Relaxed structures: NiSi

In NiSi, one Si atom in 16 was replaced by Al, Ge or Sn. All runs used one cell of 32 atoms, in which the atoms and the lattice relaxed.

Ge substituting for Si in NiSi (Pnma), 1 in 16, relaxed in PBE (doubtful: the k-mesh, or the interpolation on it, may be too coarse):
32
Lattice="-5.1695 0 -5.6162 5.1673 0 -5.614 5.1684 -6.788 0.0011" pbc="T T T"
Ni -0.047 -0.859 -10.168
Ni 2.545 -4.242 -9.486
Si 6.082 -5.944 -8.902
Si 0.946 -2.538 -8.909
Si -0.925 -0.849 -7.95
Si 4.241 -4.242 -7.945
Ni 7.767 -5.976 -7.352
Ni 2.629 -5.939 -7.365
Ni 2.629 -2.546 -7.365
Ni 5.206 -5.944 -6.677
Ni 5.206 -2.54 -6.677
Ni 0.063 -2.499 -6.649
Si 1.648 -4.242 -6.1
Si 6.828 -4.242 -6.104
Si 1.662 -0.853 -6.075
Si -3.507 -0.844 -6.076
Si 3.511 -5.931 -5.143
Si 8.68 -5.947 -5.135
Si 3.511 -2.554 -5.143
Si -1.657 -2.538 -5.137
Ni -0.05 -4.242 -4.558
Ni 5.145 -4.242 -4.583
Ni -0.046 -0.838 -4.553
Ni 2.507 -4.242 -3.897
Ni 2.544 -0.858 -3.864
Ni -2.625 -0.839 -3.865
Si 6.115 -5.947 -3.293
Si 0.915 -2.541 -3.288
Ge 4.228 -4.242 -2.306
Si -0.924 -0.848 -2.335
Ni 2.6 -2.509 -1.738
Ni 5.232 -5.986 -1.033

Sn substituting for Si in NiSi (Pnma), 1 in 16, relaxed in PBE (doubtful: the k-mesh, or the interpolation on it, may be too coarse):
32
Lattice="-5.2177 0 -5.6559 5.2071 0 -5.646 5.2124 -6.8088 0.0049" pbc="T T T"
Ni -0.058 -0.882 -10.219
Ni 2.582 -4.256 -9.568
Si 6.106 -5.969 -8.96
Si 0.997 -2.527 -8.98
Si 4.26 -4.256 -7.997
Si -0.939 -0.857 -8.007
Ni 7.766 -6.059 -7.378
Ni 2.656 -5.967 -7.41
Ni 2.656 -2.544 -7.41
Ni 5.231 -5.962 -6.726
Ni 5.231 -2.549 -6.726
Ni 0.1 -2.42 -6.647
Si 1.638 -4.256 -6.165
Si 6.883 -4.256 -6.164
Si 1.685 -0.858 -6.065
Si -3.528 -0.844 -6.07
Si 8.76 -5.989 -5.164
Si 3.541 -5.93 -5.183
Si 3.541 -2.581 -5.183
Si -1.665 -2.522 -5.174
Ni -0.068 -4.256 -4.595
Ni 5.227 -4.256 -4.643
Ni -0.053 -0.82 -4.568
Ni 2.448 -4.256 -3.99
Ni 2.572 -0.882 -3.88
Ni -2.64 -0.82 -3.885
Si 6.214 -5.984 -3.324
Si 0.899 -2.542 -3.314
Si -0.933 -0.845 -2.356
Sn 4.243 -4.256 -2.279
Ni 2.559 -2.452 -1.732
Ni 5.318 -6.091 -0.991
